Magnetic moments of Cs2KCr2F9 (P63/mmc)

The starting structure is that of Cs3Fe2F9 (P-62c), with Fe replaced by Cr, and the Cs on one of its sites replaced by K.

Method
VASP relaxed the atoms and the lattice in PBE+U, with PBE PAW potentials (F, K_sv, Cr_pv, Cs_sv), a 520 eV cutoff, Gaussian smearing of 0.05 eV, U = 3.7 eV on Cr d and 4×4×2 k-points along the computed cell's own vectors. r2SCAN was run once at that geometry, with no U, from the same starting spins. Its potential for Cr has the 3p shell in the core. The spins are collinear and spin–orbit coupling is left out, so no moment has an orbital part. An atom's moment is the part within a sphere round it, so the atoms' moments needn't add up to the cell's. In a test, such moments on V to Ni lay typically 0.2 to 0.4 μB from measured ordered moments. In a test, a search of spin orders like the one below ended with antiparallel spins for three in four known antiferromagnets, and with parallel ones for seven in eight ferromagnets.

Computing times, on virtual CPUs of a shared Intel Xeon server
Method | k-points | Work | Runs | Total CPU time
PBE+U (VASP) | 4×4×2 | 1 cell of 28 atoms, relaxed | 7 | 5.7 h
r2SCAN (VASP) | 4×4×2 | 1 cell of 28 atoms, fixed geometry | 1 | 1.9 h
A total includes any relaxation, mostly from another method's geometry, and further runs for band edges, spin states, other properties or references, whose cells and meshes can differ.

The PBE+U formation energy is against the pure elements, each relaxed by the same method but with no U on Cr. It includes the fitted corrections of Wang et al. (2021) that the Materials Project uses: −0.462 eV for each F and −1.999 eV for each Cr. In a test on known compounds, such values lay typically 0.05 eV per atom from measured enthalpies, and over 0.18 in one case of ten. It doesn't show whether the crystal is stable against other compounds.

Results
Property | Method and value
Net spin moment of the 28-atom cell | PBE+U gives 0.00 μB, r2SCAN gives 0.00 μB
Formation energy | PBE+U gives −3.102 eV/atom
Volume | PBE+U gives 18.57 Å³ per atom

In PBE+U the state given has antiparallel spins that cancel, and a gap at the computed k-points. Its spins started with sizes of 4 μB on Cr. The crystal was first relaxed from a start with parallel spins, and two other patterns of signs were then tried at that geometry. The lower lay 7 meV per atom of Cr below the first state, so it was relaxed in its turn and is the one given. The first had parallel spins, with a net moment of 12.00 μB for this cell. So small a difference leaves the true order open. The relaxation kept the symmetry of the atoms and their starting spins. Any distortions of under 0.02 Å were then averaged out. The crystal started in the space group P-62c and ended in P63/mmc. That change may belong to this one state at 0 K, and need not be seen in a sample.

Structure
The crystal is hexagonal (P63/mmc). Its 28-atom cell in JSON:
{"lattice_angstrom": [[6.1994, 0.0, 0.0], [-3.0997, 5.3688, 0.0], [0.0, 0.0, 15.6213]], "species": ["F", "F", "F", "F", "F", "F", "F", "F", "F", "F", "F", "F", "F", "F", "F", "F", "F", "F", "K", "K", "Cr", "Cr", "Cr", "Cr", "Cs", "Cs", "Cs", "Cs"], "fractional": [[0.7225, 0.8612, 0.75], [0.1388, 0.8612, 0.75], [0.1388, 0.2775, 0.75], [0.8612, 0.7225, 0.25], [0.8612, 0.1388, 0.25], [0.2775, 0.1388, 0.25], [0.6928, 0.8464, 0.3988], [0.1536, 0.8464, 0.3988], [0.1536, 0.3072, 0.3988], [0.6928, 0.8464, 0.1012], [0.1536, 0.8464, 0.1012], [0.1536, 0.3072, 0.1012], [0.8464, 0.6928, 0.8988], [0.8464, 0.1536, 0.8988], [0.3072, 0.1536, 0.8988], [0.8464, 0.6928, 0.6012], [0.8464, 0.1536, 0.6012], [0.3072, 0.1536, 0.6012], [0.6667, 0.3333, 0.75], [0.3333, 0.6667, 0.25], [0.0, 0.0, 0.8389], [0.0, 0.0, 0.6611], [0.0, 0.0, 0.3389], [0.0, 0.0, 0.1611], [0.6667, 0.3333, 0.4392], [0.6667, 0.3333, 0.0608], [0.3333, 0.6667, 0.9392], [0.3333, 0.6667, 0.5608]]}

Spin moments in μB, in the same order of atoms:
PBE+U: 0.00 0.00 0.00 0.00 0.00 0.00 0.01 0.01 0.01 −0.01 −0.01 −0.01 0.01 0.01 0.01 −0.01 −0.01 −0.01 0.00 0.00 2.89 −2.89 2.89 −2.89 0.00 0.00 0.00 0.00
r2SCAN: 0.00 0.00 0.00 0.00 0.00 0.00 0.02 0.02 0.02 −0.02 −0.02 −0.02 0.02 0.02 0.02 −0.02 −0.02 −0.02 0.00 0.00 2.84 −2.84 2.84 −2.84 0.00 0.00 0.00 0.00